Co2Pd3Zn8 (I-43m)

The starting structure is that of Ir2Zn11 (I-43m), with Ir replaced by Co, and the Zn on one of its sites replaced by Pd.

VASP relaxed the atoms and the lattice in PBE, with PBE PAW potentials (Co, Zn, Pd), a 520 eV cutoff, Gaussian smearing of 0.1 eV and 4×4×4 k-points along the computed cell's own vectors. The spins are collinear and spin–orbit coupling is left out, so no moment has an orbital part. An atom's moment is the part within a sphere round it, so the atoms' moments needn't add up to the cell's. In a test, such moments on V to Ni lay typically 0.2 to 0.4 μB from measured ordered moments. In a test, a search of spin orders like the one below ended with antiparallel spins for three in four known antiferromagnets, and with parallel ones for seven in eight ferromagnets.

Computing times, on virtual CPUs of a shared Intel Xeon server
Method | k-points | Work | Runs | Total CPU time
PBE (VASP) | 4×4×4 | 1 cell of 26 atoms, relaxed | 6 | 6.3 h
A total includes any relaxation, mostly from another method's geometry, and further runs for band edges, spin states, other properties or references, whose cells and meshes can differ.

The PBE formation energy is against the pure elements, each relaxed by the same method, and has no fitted corrections. In a test on known compounds, such values lay typically 0.05 eV per atom from measured enthalpies, and over 0.18 in one case of ten. It doesn't show whether the crystal is stable against other compounds.

The crystal is cubic (I-43m). Its 26-atom cell in extended XYZ format, in Å:
26
Lattice="-4.5008 4.5008 4.5008 4.5008 -4.5008 4.5008 4.5008 4.5008 -4.5008" pbc="T T T"
Co 1.586 -1.586 1.586
Co -1.586 1.586 1.586
Co 1.586 1.586 -1.586
Co 2.915 2.915 2.915
Zn 1.714 4.782 1.714
Zn 0.281 2.787 2.787
Zn 2.787 2.787 0.281
Zn -1.714 1.714 4.22
Zn 0.959 0.959 0.959
Zn 3.542 3.542 -3.542
Zn -3.542 3.542 3.542
Zn 3.542 -3.542 3.542
Zn 2.787 0.281 2.787
Zn 1.714 4.22 -1.714
Zn -1.714 4.22 1.714
Zn 1.714 -1.714 4.22
Zn 1.714 1.714 4.782
Zn 4.782 1.714 1.714
Zn 4.22 -1.714 1.714
Zn 4.22 1.714 -1.714
Pd 0 0 3.135
Pd 5.867 0 0
Pd 3.135 0 0
Pd 0 3.135 0
Pd 0 5.867 0
Pd 0 0 5.867

Spin moments in μB, in the same order of atoms:
PBE: 0.63 0.63 −0.63 −0.63 0.00 0.00 0.01 −0.01 0.00 0.00 0.00 0.00 0.00 0.00 0.00 −0.01 0.01 0.00 0.00 0.00 0.00 0.00 0.00 0.00 0.00 0.00

Net spin moment of the 26-atom cell: PBE gives 0.00 μB
Formation energy: PBE gives −0.226 eV/atom
Volume: PBE gives 14.03 Å³ per atom

In PBE the state given has antiparallel spins that cancel, and no gap or one of under 0.1 eV. Its spins started with sizes of 2.5 μB on Co. The crystal was first relaxed from a start with parallel spins, and two other patterns of signs were then tried at that geometry. The lower lay 2 meV per atom of Co below the first state, so it was relaxed in its turn and is the one given. The first had no atom with a moment of 0.1 μB or more, with a net moment of 0.01 μB for this cell. So small a difference leaves the true order open. The relaxation kept the symmetry of the atoms and their starting spins. Any distortions of under 0.02 Å were then averaged out.